Computed properties of Ba5P2OSe (P4/mmm)

Ba5P2OSe was derived from Ba5Bi2OTe (P4/mmm) by replacing Te by Se, then replacing Bi by Sb, then replacing Sb by P.

We optimised the atoms and lattice with plane-wave HSE06 in VASP, keeping the symmetry. For comparison we relaxed it with r2SCAN (VASP) and the machine-learned potential MACE-MPA-0.

Computing times, on virtual CPUs of a shared Intel Xeon server
Method | k-points | One run
HSE06 (VASP) | 3×3×1 | 7.2 min on 1 CPU
r2SCAN (VASP) | 5×5×2 | 4.9 min on 2 CPUs
MS1 (VASP) | 5×5×2 | 2.7 min on 2 CPUs
revTPSS (VASP) | 5×5×2 | 32 min on 1 CPU
RS-DDH (VASP) | 3×3×1 | 2.4 min on 2 CPUs
MACE-MPA-0 | n/a | under 1 s on 1 CPU
One run is the wall time to compute the 9-atom cell from scratch, at fixed geometry with those k-points, plus any analysis of its bands, orbitals and charges, which differs between methods. One run of RS-DDH (VASP) leaves out the run for its permittivity. Semilocal runs correct the energies, forces and stresses of HSE06 (VASP) for a coarse k-mesh, and a single run's time leaves them out.

A machine-learned potential finds that this structure, once disturbed, distorts and gains at least 30 meV per atom. The formation energy's elemental references include orthorhombic P. The HSE06 k-mesh is coarse, which can put its gap about 0.1 eV off.

The crystal is tetragonal, P4/mmm (No. 123), with a = 5.016 Å, c = 12.006 Å. Its sites are O 1d (1/2, 1/2, 1/2); Se 1c (1/2, 1/2, 0); Ba 1a (0, 0, 0), 2e (0, 1/2, 1/2), 2h (1/2, 1/2, 0.2569); P 2g (0, 0, 0.3009).

Property | Method and value
Band gap (eV) | HSE06 gives 1.30, r2SCAN gives 0.95
Formation energy (eV/atom) | HSE06 gives −1.660, r2SCAN gives −1.775, MACE-MPA-0 gives −1.505
Volume per atom (Å³) | HSE06 gives 33.57, r2SCAN gives 33.81, MACE-MPA-0 gives 34.26
Bulk modulus (GPa) | HSE06 gives 41, r2SCAN gives 41, MACE-MPA-0 gives 41

In HSE06 the gap is direct; the valence edge is mainly P p; the conduction edge is mainly Ba d. All-electron LDA in the program FLEUR disagrees on the band gap, giving 0.54 eV. WC in the program GPAW disagrees on the band gap, giving 0.55 eV.

At 0 K, PBEsol in the program VASP finds it unstable, with imaginary vibration at the zone centre (down to 109i cm⁻¹).